Relaxed structures from a DFT study of As on Dy's site in Dy2O3 (Ia-3)

They can include metastable forms and reference structures, such as a clean host or a free molecule. Learned potentials proposed many of the starting structures, and made any amorphous part.

A periodic cell (AsDy31O48, charge -1, atomic moments summing to 0.6 μB), relaxed in r2SCAN:
80
Lattice="0 0 -10.5989 0 10.5989 0 10.5989 0 0" pbc="T T T"
Dy 2.636 2.989 -10.577
Dy 10.585 5.279 -10.592
Dy 7.95 7.62 -10.568
Dy 2.67 8.264 -10.502
O 3.766 1.351 -9.572
O 6.762 3.916 -9.572
O 1.493 6.598 -9.583
O 8.985 9.105 -9.384
O 9.399 1.662 -9.156
O 1.054 3.786 -9.216
O 6.327 6.77 -9.216
O 4.318 9.089 -9.222
O 6.634 1.022 -9.118
O 3.904 4.231 -9.113
O 9.207 6.262 -9.12
O 1.543 9.241 -8.826
Dy 5.299 2.626 -8.311
Dy 10.556 7.925 -8.261
Dy 8.318 0.027 -8
Dy 7.595 5.267 -7.965
Dy 2.296 5.296 -7.95
Dy 2.981 10.568 -7.931
Dy 10.57 2.643 -7.613
Dy 5.326 7.956 -7.594
O 1.376 1.048 -6.791
O 9.218 4.269 -6.775
O 3.93 6.344 -6.8
O 6.687 9.568 -6.79
O 4.259 1.508 -6.67
O 6.328 3.789 -6.675
O 1.043 6.765 -6.65
O 9.577 9.11 -6.618
O 9.125 1.377 -6.285
O 1.495 3.939 -6.328
O 6.815 6.664 -6.337
O 3.823 9.221 -6.312
Dy 5.317 0.008 -5.321
Dy 10.593 0.009 -5.296
Dy 2.65 2.32 -5.317
Dy 7.947 2.994 -5.297
Dy 5.299 5.304 -5.303
Dy 10.594 5.315 -5.298
Dy 2.644 7.604 -5.309
Dy 7.953 8.31 -5.299
O 6.77 1.385 -4.269
O 3.8 3.936 -4.256
O 9.122 6.713 -4.226
O 1.511 9.222 -4.206
O 1.071 1.513 -3.933
O 9.532 3.853 -3.944
O 4.243 6.792 -3.93
O 6.322 9.094 -3.943
O 3.932 1.052 -3.81
O 6.667 4.269 -3.803
O 1.361 6.362 -3.772
O 9.228 9.553 -3.784
Dy 5.3 2.656 -2.992
Dy 10.576 7.967 -2.964
Dy 2.348 0.004 -2.703
Dy 7.591 0.021 -2.651
Dy 2.984 5.296 -2.639
Dy 8.275 5.333 -2.642
Dy 10.55 2.696 -2.372
Dy 5.29 7.952 -2.306
O 9.062 1.302 -1.743
O 1.381 4.23 -1.49
O 6.646 6.339 -1.503
O 3.899 9.537 -1.494
O 6.262 1.475 -1.382
O 4.234 3.795 -1.369
O 9.567 6.829 -1.358
O 1.066 9.205 -1.256
O 1.406 1.328 -1.094
O 9.077 3.994 -1.055
O 6.784 9.216 -1.054
O 3.796 6.666 -1.037
As 0.326 0.042 -0.181
Dy 7.961 2.31 -0.043
Dy 5.295 5.29 -0.001
Dy 5.301 10.588 -0.003

A periodic cell (AsDy63O96, charge +2), relaxed in r2SCAN:
160
Lattice="-10.5989 -10.5989 0 -10.5989 0 -10.5989 0 -10.5989 -10.5989" pbc="T T T"
O -11.856 -11.822 -20.452
O -14.836 -14.38 -19.841
O -17.291 -16.955 -19.711
Dy -12.861 -10.632 -18.565
Dy -13.586 -15.879 -18.546
Dy -15.904 -13.247 -18.211
Dy -10.544 -7.956 -18.219
O -17.278 -14.845 -17.389
O -14.504 -11.637 -17.423
O -9.221 -9.56 -17.379
O -16.955 -19.711 -17.291
O -14.845 -17.389 -17.278
O -11.644 -12.099 -17.341
O -12.106 -9.231 -17.052
O -19.711 -17.291 -16.955
O -14.412 -14.523 -16.95
Dy -13.247 -18.211 -15.904
Dy -15.903 -15.903 -15.903
Dy -18.546 -13.586 -15.879
Dy -13.252 -12.913 -15.912
Dy -10.595 -10.602 -15.892
Dy -7.939 -8.292 -15.881
O -12.108 -14.538 -14.856
O -9.118 -11.968 -14.861
O -14.395 -9.232 -14.861
O -14.379 -19.842 -14.835
O -17.389 -17.278 -14.844
O -11.637 -17.423 -14.504
O -16.95 -14.412 -14.522
O -14.856 -12.108 -14.538
O -9.564 -9.108 -14.531
O -11.644 -6.801 -14.536
O -14.522 -16.95 -14.413
O -9.232 -14.861 -14.395
O -19.842 -14.836 -14.379
O -11.977 -11.647 -14.429
O -6.662 -9.552 -14.396
Dy -15.878 -18.546 -13.585
Dy -10.604 -13.254 -13.595
Dy -12.913 -15.911 -13.252
Dy -13.594 -10.604 -13.254
Dy -12.905 -5.316 -13.259
Dy -18.211 -15.904 -13.247
Dy -2.978 -10.654 -13.241
Dy -8.296 -10.599 -13.246
Dy -10.633 -18.565 -12.862
Dy -15.911 -13.253 -12.912
Dy -5.316 -13.259 -12.905
Dy -10.599 -7.952 -12.902
O -9.232 -17.052 -12.105
O -14.538 -14.857 -12.108
O -17.341 -11.645 -12.099
O -6.667 -11.634 -12.089
O -11.974 -9.557 -12.098
O -9.23 -6.337 -12.079
O -11.648 -14.429 -11.977
O -9.556 -12.098 -11.975
O -14.861 -9.119 -11.968
O -4.146 -9.092 -11.966
O -6.336 -6.802 -11.965
O -11.637 -3.819 -11.976
O -11.822 -20.451 -11.855
O -20.452 -11.855 -11.822
O -12.099 -17.341 -11.645
O -17.424 -14.504 -11.636
O -6.801 -14.536 -11.644
O -14.429 -11.978 -11.647
O -3.819 -11.976 -11.637
O -9.099 -9.222 -11.641
O -12.089 -6.667 -11.634
Dy -13.242 -2.978 -10.653
Dy -10.602 -15.892 -10.595
Dy -13.254 -13.595 -10.604
Dy -18.565 -12.861 -10.632
Dy -7.952 -12.902 -10.599
Dy -15.892 -10.595 -10.602
Dy -10.598 -10.598 -10.598
Dy -5.306 -10.602 -10.595
Dy -13.246 -8.296 -10.599
Dy -2.633 -8.336 -10.565
Dy -7.943 -7.602 -10.594
Dy -10.595 -5.305 -10.603
Dy -5.3 -5.299 -10.598
Dy -7.957 -18.22 -10.544
O -9.108 -14.531 -9.564
O -12.098 -11.974 -9.557
O -17.378 -9.221 -9.56
O -6.769 -9.22 -9.55
O -14.396 -6.662 -9.553
O -3.774 -6.693 -9.561
O -9.099 -3.856 -9.553
O -0.746 -9.342 -9.376
O -9.376 -0.747 -9.342
O -9.561 -17.378 -9.221
O -14.861 -14.395 -9.232
O -17.052 -12.106 -9.231
O -6.337 -12.079 -9.23
O -11.641 -9.099 -9.222
O -9.55 -6.769 -9.22
O -11.968 -14.861 -9.118
O -9.222 -11.641 -9.099
O -14.531 -9.564 -9.108
O -3.856 -9.553 -9.099
O -6.66 -6.34 -9.089
O -11.966 -4.146 -9.092
Dy -10.598 -13.246 -8.296
Dy -15.881 -7.939 -8.292
Dy -5.287 -7.945 -8.285
Dy -10.565 -2.633 -8.336
Dy -12.902 -10.599 -7.952
Dy -18.219 -10.544 -7.956
Dy -2.986 -5.293 -7.95
Dy -8.292 -15.882 -7.939
Dy -7.602 -10.593 -7.943
Dy -8.285 -5.287 -7.944
Dy -10.593 -7.943 -7.602
Dy -5.319 -2.651 -7.612
O -14.536 -11.644 -6.801
O -9.22 -9.55 -6.769
O -1.356 -6.361 -6.818
O -11.966 -6.336 -6.802
O -6.675 -4.247 -6.785
O -9.553 -14.396 -6.662
O -11.633 -12.089 -6.667
O -6.34 -9.089 -6.659
O -4.247 -6.785 -6.675
O -9.561 -3.774 -6.693
O -3.809 -3.92 -6.353
O -6.819 -1.356 -6.361
O -6.802 -11.966 -6.336
O -12.08 -9.23 -6.337
O -9.089 -6.66 -6.34
Dy -13.259 -12.905 -5.317
Dy -10.602 -10.595 -5.305
Dy -5.299 -10.599 -5.299
Dy -7.945 -8.285 -5.286
Dy -2.651 -7.612 -5.318
Dy -10.599 -5.299 -5.298
Dy -5.295 -5.295 -5.295
Dy 0 -5.298 -5.299
Dy -7.951 -2.986 -5.293
Dy -5.299 0 -5.299
O -6.785 -6.675 -4.247
O -1.487 -3.906 -4.242
O -9.092 -11.966 -4.146
O -9.553 -9.099 -3.856
O -6.353 -3.809 -3.92
O -4.242 -1.487 -3.906
O -11.976 -11.637 -3.819
O -6.693 -9.561 -3.774
O -3.92 -6.353 -3.809
Dy -10.654 -13.241 -2.978
Dy -5.293 -7.951 -2.986
Dy -7.612 -5.319 -2.651
Dy -8.336 -10.566 -2.632
O -3.907 -4.243 -1.487
O -6.362 -6.819 -1.356
O -9.342 -9.376 -0.746
Dy -5.299 -5.301 0
As 0.001 0 0

A periodic cell (AsDy63O96), relaxed in r2SCAN:
160
Lattice="-10.5989 -10.5989 0 -10.5989 0 -10.5989 0 -10.5989 -10.5989" pbc="T T T"
O -12.234 -12.088 -19.993
O -14.869 -14.417 -19.816
O -17.28 -16.955 -19.695
Dy -12.889 -10.56 -18.587
Dy -13.593 -15.898 -18.542
Dy -15.885 -13.232 -18.201
Dy -10.629 -7.946 -18.206
O -17.261 -14.84 -17.386
O -14.517 -11.628 -17.384
O -9.228 -9.565 -17.405
O -16.958 -19.711 -17.29
O -14.855 -17.396 -17.264
O -11.598 -12.081 -17.245
O -19.695 -17.253 -16.922
O -14.391 -14.518 -16.937
O -12.076 -9.215 -16.885
Dy -13.252 -18.205 -15.881
Dy -15.891 -15.891 -15.894
Dy -10.609 -15.87 -15.912
Dy -18.541 -13.586 -15.895
Dy -13.229 -12.883 -15.909
Dy -10.597 -10.59 -15.885
Dy -5.316 -10.61 -15.897
Dy -7.957 -8.287 -15.897
Dy -10.594 -5.298 -15.89
O -14.433 -19.827 -14.882
O -17.395 -17.268 -14.863
O -12.094 -14.511 -14.85
O -9.09 -11.968 -14.834
O -14.398 -9.213 -14.835
O -11.635 -17.372 -14.531
O -16.94 -14.399 -14.527
O -14.844 -12.082 -14.528
O -9.547 -9.085 -14.517
O -11.647 -6.779 -14.513
O -14.524 -16.941 -14.396
O -9.233 -14.863 -14.394
O -19.832 -14.83 -14.383
O -11.967 -11.634 -14.386
O -6.681 -9.554 -14.413
Dy -15.905 -18.554 -13.591
Dy -10.595 -13.239 -13.586
Dy -18.204 -15.904 -13.26
Dy -3.014 -10.583 -13.252
Dy -12.906 -15.883 -13.244
Dy -13.583 -10.591 -13.245
Dy -8.29 -10.593 -13.238
Dy -12.911 -5.29 -13.235
Dy -10.652 -18.53 -12.928
Dy -5.314 -13.256 -12.908
Dy -15.874 -13.249 -12.925
Dy -10.595 -7.939 -12.902
O -12.095 -19.973 -12.298
O -9.21 -16.998 -12.061
O -14.52 -14.84 -12.099
O -17.272 -11.654 -12.109
O -6.686 -11.658 -12.096
O -11.972 -9.54 -12.085
O -9.226 -6.332 -12.094
O -11.633 -14.389 -11.964
O -9.562 -12.084 -11.959
O -14.856 -9.101 -11.96
O -4.32 -9.127 -11.98
O -6.353 -6.788 -11.977
O -11.637 -3.778 -11.959
O -20.184 -12.008 -11.92
O -17.384 -14.525 -11.659
O -3.821 -11.984 -11.654
O -12.092 -17.219 -11.636
O -6.812 -14.537 -11.636
O -14.401 -11.966 -11.64
O -9.109 -9.217 -11.635
O -12.094 -6.657 -11.631
As -20.878 -10.716 -10.741
Dy -15.88 -15.913 -10.607
Dy -10.598 -15.9 -10.586
Dy -5.306 -15.897 -10.597
Dy -13.241 -13.589 -10.593
Dy -18.482 -12.932 -10.618
Dy -7.955 -12.903 -10.59
Dy -15.883 -10.595 -10.601
Dy -10.597 -10.592 -10.59
Dy -5.307 -10.601 -10.599
Dy -13.245 -8.284 -10.592
Dy -2.619 -8.306 -10.628
Dy -7.949 -7.599 -10.595
Dy -10.597 -5.286 -10.599
Dy -13.269 -2.978 -10.579
Dy -7.95 -18.201 -10.546
O -17.377 -9.228 -9.556
O -3.811 -6.67 -9.569
O -9.106 -3.862 -9.555
O -9.104 -14.517 -9.537
O -12.1 -11.964 -9.544
O -6.814 -9.22 -9.547
O -14.407 -6.673 -9.548
O -9.274 -0.859 -9.341
O -9.537 -17.375 -9.201
O -14.861 -14.395 -9.23
O -16.982 -12.104 -9.23
O -6.358 -12.099 -9.212
O -11.645 -9.091 -9.215
O -9.555 -6.772 -9.224
O -11.972 -14.848 -9.095
O -9.233 -11.634 -9.091
O -14.525 -9.559 -9.101
O -3.959 -9.565 -9.116
O -1.178 -8.955 -9.138
O -6.676 -6.325 -9.11
O -11.957 -4.286 -9.086
Dy -10.599 -13.242 -8.284
Dy -15.888 -7.945 -8.29
Dy -5.294 -7.949 -8.306
Dy -10.661 -2.619 -8.324
Dy -8.3 -5.275 -7.952
Dy -2.993 -5.314 -7.959
Dy -8.291 -15.885 -7.93
Dy -18.205 -10.556 -7.949
Dy -12.901 -10.593 -7.94
Dy -7.608 -10.592 -7.942
Dy -10.596 -7.938 -7.602
Dy -5.306 -2.656 -7.607
O -14.534 -11.645 -6.806
O -9.231 -9.547 -6.774
O -11.977 -6.35 -6.788
O -1.375 -6.318 -6.775
O -6.677 -4.251 -6.792
O -9.554 -14.387 -6.658
O -11.641 -12.082 -6.661
O -6.346 -9.089 -6.671
O -4.258 -6.795 -6.673
O -9.562 -3.781 -6.683
O -3.809 -3.928 -6.352
O -6.822 -1.368 -6.371
O -6.793 -11.959 -6.325
O -12.089 -9.22 -6.328
O -9.1 -6.654 -6.344
Dy -13.263 -12.904 -5.303
Dy -10.612 -10.585 -5.281
Dy -5.272 -10.58 -5.318
Dy -7.94 -8.272 -5.307
Dy -2.646 -7.599 -5.297
Dy -5.304 -5.297 -5.297
Dy -7.959 -2.988 -5.294
O -9.098 -11.967 -4.216
O -6.792 -6.671 -4.244
O -1.495 -3.913 -4.241
O -9.518 -9.097 -3.892
O -6.361 -3.814 -3.926
O -4.282 -1.517 -3.949
O -11.984 -11.653 -3.809
O -6.657 -9.543 -3.804
O -3.924 -6.331 -3.797
Dy -10.644 -13.251 -3
Dy -5.289 -7.935 -2.985
Dy -8.247 -10.592 -2.706
Dy -7.617 -5.311 -2.639
O -3.946 -4.269 -1.498
O -6.356 -6.815 -1.354
O -9.152 -9.408 -0.892

A periodic cell (AsDy63O96, charge -2), relaxed in r2SCAN:
160
Lattice="-10.5989 -10.5989 0 -10.5989 0 -10.5989 0 -10.5989 -10.5989" pbc="T T T"
As -20.639 -20.635 -20.638
O -12.347 -12.148 -19.891
O -14.877 -14.428 -19.824
O -17.265 -16.937 -19.675
Dy -13.589 -15.898 -18.549
Dy -12.93 -10.604 -18.549
Dy -15.872 -13.24 -18.202
Dy -10.524 -7.992 -18.231
O -17.248 -14.839 -17.381
O -14.528 -11.631 -17.359
O -16.938 -19.675 -17.265
O -9.192 -9.564 -17.292
O -14.84 -17.381 -17.248
O -11.608 -12.092 -17.203
O -19.675 -17.265 -16.938
O -14.382 -14.515 -16.934
O -12.053 -9.219 -16.919
Dy -13.24 -18.201 -15.872
Dy -15.883 -15.883 -15.883
Dy -10.598 -15.882 -15.902
Dy -18.549 -13.589 -15.898
Dy -13.233 -12.891 -15.885
Dy -15.902 -10.598 -15.883
Dy -10.59 -10.59 -15.876
Dy -7.94 -8.283 -15.874
O -14.428 -19.823 -14.876
O -14.399 -9.225 -14.855
O -17.381 -17.247 -14.84
O -12.087 -14.51 -14.842
O -9.086 -11.971 -14.826
O -11.632 -17.358 -14.529
O -16.934 -14.382 -14.515
O -14.843 -12.087 -14.511
O -9.536 -9.092 -14.488
O -11.641 -6.805 -14.53
O -14.515 -16.934 -14.383
O -19.823 -14.876 -14.428
O -9.225 -14.854 -14.399
O -11.962 -11.638 -14.367
O -6.671 -9.551 -14.397
Dy -15.898 -18.548 -13.589
Dy -10.588 -13.242 -13.582
Dy -2.99 -10.588 -13.258
Dy -12.917 -5.303 -13.257
Dy -18.202 -15.871 -13.24
Dy -12.891 -15.884 -13.232
Dy -13.582 -10.588 -13.242
Dy -8.282 -10.595 -13.235
Dy -10.604 -18.548 -12.931
Dy -5.303 -13.256 -12.917
Dy -15.885 -13.232 -12.89
Dy -10.592 -7.942 -12.901
O -12.148 -19.891 -12.347
O -9.219 -16.917 -12.053
O -14.511 -14.842 -12.087
O -19.892 -12.346 -12.148
O -6.672 -11.653 -12.093
O -17.203 -11.607 -12.092
O -11.958 -9.549 -12.087
O -9.214 -6.346 -12.102
O -11.639 -14.366 -11.963
O -9.549 -12.087 -11.958
O -14.825 -9.086 -11.972
O -4.336 -9.123 -11.969
O -6.343 -6.785 -11.972
O -11.664 -3.813 -11.987
O -3.813 -11.986 -11.664
O -12.093 -6.673 -11.654
O -12.092 -17.202 -11.608
O -17.359 -14.528 -11.631
O -6.805 -14.529 -11.642
O -14.367 -11.962 -11.639
O -9.096 -9.222 -11.629
Dy -2.634 -8.308 -10.666
Dy -15.882 -15.901 -10.598
Dy -10.59 -15.875 -10.59
Dy -13.242 -13.581 -10.588
Dy -18.55 -12.93 -10.602
Dy -7.942 -12.9 -10.592
Dy -15.876 -10.59 -10.59
Dy -10.591 -10.59 -10.591
Dy -5.285 -10.614 -10.597
Dy -13.235 -8.282 -10.595
Dy -7.94 -7.601 -10.596
Dy -10.597 -5.286 -10.614
Dy -13.257 -2.991 -10.588
Dy -7.992 -18.23 -10.525
O -17.293 -9.192 -9.565
O -6.8 -9.23 -9.552
O -14.397 -6.671 -9.552
O -3.805 -6.675 -9.567
O -9.111 -3.946 -9.559
O -9.092 -14.487 -9.536
O -12.087 -11.957 -9.549
O -9.565 -17.292 -9.192
O -14.854 -14.399 -9.225
O -16.917 -12.053 -9.22
O -6.346 -12.102 -9.214
O -11.628 -9.096 -9.222
O -1.132 -9.03 -9.198
O -9.552 -6.802 -9.23
O -11.971 -14.824 -9.086
O -9.222 -11.628 -9.096
O -3.944 -9.558 -9.111
O -14.488 -9.536 -9.092
O -6.67 -6.34 -9.102
O -11.969 -4.337 -9.124
O -9.192 -1.14 -9.024
Dy -10.595 -13.234 -8.282
Dy -5.29 -7.953 -8.305
Dy -15.875 -7.94 -8.283
Dy -10.664 -2.634 -8.308
Dy -18.232 -10.525 -7.992
Dy -8.304 -5.291 -7.954
Dy -2.982 -5.314 -7.957
Dy -8.283 -15.874 -7.94
Dy -12.901 -10.591 -7.942
Dy -7.601 -10.595 -7.941
Dy -10.595 -7.94 -7.601
Dy -5.315 -2.633 -7.615
O -14.529 -11.641 -6.805
O -9.23 -9.552 -6.801
O -1.359 -6.356 -6.812
O -11.972 -6.343 -6.785
O -6.68 -4.251 -6.803
O -9.551 -14.396 -6.671
O -11.653 -12.093 -6.673
O -6.34 -9.102 -6.671
O -4.251 -6.803 -6.681
O -9.566 -3.806 -6.676
O -3.814 -3.937 -6.356
O -6.811 -1.359 -6.356
O -6.785 -11.972 -6.344
O -12.102 -9.213 -6.346
O -9.102 -6.67 -6.34
Dy -13.257 -12.917 -5.304
Dy -10.614 -10.596 -5.286
Dy -7.953 -8.304 -5.29
Dy -2.633 -7.615 -5.316
Dy -5.307 -5.307 -5.308
Dy -0.004 -5.311 -5.315
Dy -7.957 -2.982 -5.315
Dy -5.314 -0.004 -5.312
O -9.123 -11.968 -4.336
O -6.803 -6.68 -4.251
O -1.518 -3.959 -4.284
O -4.283 -1.518 -3.959
O -9.558 -9.11 -3.945
O -6.355 -3.814 -3.937
O -11.986 -11.664 -3.813
O -6.676 -9.566 -3.805
O -3.937 -6.355 -3.816
Dy -10.588 -13.257 -2.99
Dy -5.314 -7.957 -2.982
Dy -8.31 -10.664 -2.633
Dy -7.615 -5.315 -2.634
O -3.959 -4.283 -1.519
O -6.356 -6.812 -1.36
O -9.031 -9.193 -1.135
Dy -5.312 -5.314 -0.004

A periodic cell (AsDy63O96, charge -1, atomic moments summing to 0.6 μB), relaxed in r2SCAN:
160
Lattice="-10.5989 -10.5989 0 -10.5989 0 -10.5989 0 -10.5989 -10.5989" pbc="T T T"
As -20.824 -20.822 -20.823
O -12.265 -12.094 -19.951
O -14.864 -14.415 -19.825
O -17.271 -16.94 -19.695
Dy -13.593 -15.899 -18.548
Dy -12.93 -10.619 -18.542
Dy -15.885 -13.246 -18.204
Dy -10.569 -7.954 -18.198
O -17.26 -14.85 -17.392
O -14.531 -11.642 -17.369
O -9.212 -9.558 -17.364
O -16.94 -19.695 -17.27
O -14.851 -17.392 -17.26
O -11.621 -12.094 -17.219
O -19.695 -17.271 -16.94
O -14.393 -14.522 -16.935
O -12.07 -9.216 -16.936
Dy -13.247 -18.203 -15.885
Dy -15.893 -15.892 -15.892
Dy -10.601 -15.884 -15.906
Dy -18.548 -13.592 -15.899
Dy -13.239 -12.9 -15.888
Dy -15.906 -10.601 -15.884
Dy -10.596 -10.596 -15.886
Dy -7.941 -8.287 -15.888
O -14.415 -19.825 -14.864
O -17.392 -17.26 -14.85
O -14.399 -9.225 -14.854
O -12.091 -14.514 -14.842
O -9.091 -11.968 -14.841
O -11.642 -17.369 -14.531
O -16.935 -14.392 -14.522
O -14.843 -12.091 -14.514
O -9.542 -9.095 -14.512
O -11.643 -6.802 -14.528
O -14.522 -16.935 -14.393
O -19.825 -14.864 -14.415
O -9.225 -14.854 -14.399
O -11.966 -11.636 -14.379
O -6.672 -9.553 -14.402
Dy -15.899 -18.548 -13.592
Dy -10.59 -13.242 -13.588
Dy -12.913 -5.299 -13.251
Dy -18.204 -15.885 -13.246
Dy -12.9 -15.888 -13.238
Dy -13.588 -10.59 -13.242
Dy -8.285 -10.596 -13.241
Dy -2.977 -10.586 -13.246
Dy -10.619 -18.542 -12.93
Dy -5.298 -13.251 -12.913
Dy -15.889 -13.238 -12.899
Dy -10.594 -7.945 -12.904
O -12.094 -19.951 -12.265
O -9.216 -16.935 -12.07
O -14.515 -14.842 -12.091
O -19.951 -12.264 -12.094
O -17.22 -11.62 -12.094
O -6.673 -11.649 -12.093
O -11.963 -9.551 -12.088
O -9.219 -6.345 -12.101
O -11.636 -14.378 -11.966
O -9.551 -12.089 -11.963
O -14.84 -9.091 -11.968
O -4.311 -9.113 -11.969
O -6.344 -6.789 -11.975
O -11.656 -3.808 -11.977
O -3.808 -11.977 -11.656
O -12.094 -17.22 -11.621
O -17.369 -14.531 -11.641
O -6.802 -14.528 -11.643
O -14.379 -11.966 -11.636
O -9.098 -9.224 -11.637
O -12.093 -6.673 -11.65
Dy -2.642 -8.307 -10.655
Dy -7.954 -18.197 -10.57
Dy -15.884 -15.905 -10.601
Dy -10.596 -15.886 -10.597
Dy -13.242 -13.587 -10.589
Dy -18.543 -12.93 -10.617
Dy -7.944 -12.904 -10.594
Dy -15.886 -10.596 -10.595
Dy -10.592 -10.592 -10.592
Dy -5.291 -10.608 -10.596
Dy -13.241 -8.285 -10.596
Dy -7.942 -7.602 -10.597
Dy -10.596 -5.291 -10.608
Dy -13.246 -2.978 -10.586
O -12.089 -11.963 -9.55
O -17.364 -9.212 -9.559
O -6.798 -9.228 -9.551
O -14.402 -6.672 -9.553
O -3.799 -6.674 -9.562
O -9.112 -3.927 -9.552
O -9.095 -14.512 -9.542
O -9.559 -17.364 -9.213
O -14.854 -14.4 -9.225
O -16.935 -12.07 -9.216
O -6.345 -12.101 -9.219
O -11.637 -9.098 -9.223
O -1.06 -9.093 -9.235
O -9.551 -6.799 -9.228
O -11.967 -14.84 -9.091
O -9.223 -11.637 -9.098
O -3.925 -9.552 -9.111
O -14.513 -9.542 -9.095
O -6.669 -6.339 -9.102
O -11.969 -4.311 -9.114
O -9.231 -1.067 -9.088
Dy -10.596 -13.24 -8.284
Dy -5.292 -7.952 -8.301
Dy -15.889 -7.942 -8.287
Dy -10.654 -2.642 -8.306
Dy -18.198 -10.57 -7.954
Dy -8.301 -5.292 -7.952
Dy -2.989 -5.306 -7.955
Dy -8.287 -15.889 -7.941
Dy -12.904 -10.594 -7.944
Dy -7.602 -10.597 -7.942
Dy -10.597 -7.942 -7.602
Dy -5.306 -2.646 -7.609
O -14.528 -11.643 -6.801
O -9.228 -9.551 -6.798
O -11.975 -6.344 -6.79
O -1.364 -6.35 -6.804
O -6.677 -4.253 -6.798
O -9.553 -14.402 -6.671
O -11.649 -12.093 -6.673
O -6.339 -9.102 -6.669
O -4.253 -6.798 -6.677
O -9.561 -3.8 -6.674
O -3.808 -3.932 -6.352
O -6.79 -11.975 -6.344
O -12.101 -9.219 -6.344
O -9.103 -6.669 -6.338
O -6.804 -1.365 -6.349
Dy -13.251 -12.913 -5.299
Dy -10.608 -10.596 -5.291
Dy -7.952 -8.301 -5.291
Dy -2.646 -7.609 -5.306
Dy -5.301 -5.301 -5.301
Dy -0.005 -5.298 -5.299
Dy -7.955 -2.989 -5.306
Dy -5.299 -0.005 -5.298
O -9.113 -11.969 -4.31
O -6.798 -6.677 -4.253
O -1.509 -3.944 -4.268
O -9.552 -9.111 -3.926
O -6.352 -3.808 -3.932
O -4.268 -1.509 -3.944
O -11.977 -11.656 -3.808
O -6.674 -9.561 -3.799
O -3.932 -6.352 -3.809
Dy -10.586 -13.246 -2.977
Dy -5.306 -7.956 -2.989
Dy -8.307 -10.654 -2.641
Dy -7.608 -5.306 -2.646
O -3.944 -4.268 -1.509
O -6.35 -6.804 -1.365
O -9.094 -9.231 -1.062
Dy -5.298 -5.299 -0.005
